RbPdAu3C6N6 (P312)

RbPdAu3C6N6 was modelled from KNiAu3C6N6 (P312) by replacing Ni by Pd, then replacing K by Rb.

Method
The geometry is from r2SCAN (VASP, 520 eV cutoff) under symmetry constraints. Values from PBEsol (VASP) follow a separate relaxation.

Computing times, on virtual CPUs of a shared AMD EPYC server
Method | k-points | One run
r2SCAN (VASP) | 5×5×4 | 5.2 min on 2 CPUs
PBEsol (VASP) | 5×5×4 | 4.2 min on 1 CPU
One run is the wall time to compute the 17-atom cell from scratch, at fixed geometry with those k-points, plus any analysis of its bands, orbitals and charges, which differs between methods.

The formation energy's elemental references include diamond-cubic C. The density of states is a broadened average over interpolated bands, and can be 20% or more from the value at the Fermi level itself. The k-mesh alone can make changes of about 3% in the density of states, so its trend here is hardly resolved. A review of the runs doubts the density of states, as the average over energy may be far from the value at the Fermi level itself, and can even change the other way.

Structure
data_RbPdAu3C6N6
_symmetry_space_group_name_H-M 'P312'
_symmetry_Int_Tables_number 149
_cell_length_a 6.973
_cell_length_b 6.973
_cell_length_c 7.883
_cell_angle_alpha 90
_cell_angle_beta 90
_cell_angle_gamma 120
loop_
_atom_site_label
_atom_site_fract_x
_atom_site_fract_y
_atom_site_fract_z
C1 0.3449 0.0125 0.2931
N1 0.0822 0.4201 0.1691
Rb1 0 0 0
Pd1 0.3333 0.6667 0
Au1 0.349 0.1745 0.5

Stability
In r2SCAN it is unstable against its elements.

Properties
Property | Method and value
Formation energy (eV/atom) | r2SCAN gives 0.261, PBEsol gives 0.369
Volume per atom (Å³) | r2SCAN gives 19.52, PBEsol gives 18.97
Density of states within 0.4 eV of E_F (states/eV per atom) | r2SCAN gives 0.33, PBEsol gives 0.33

It has no band gap in r2SCAN, and the states at the Fermi level are mainly Pd d. The hybrid HSE06 in the program VASP has no result, as it failed a test of convergence. The machine-learned potential MACE-MPA-0 has no result, as it relaxes the parent to another structure.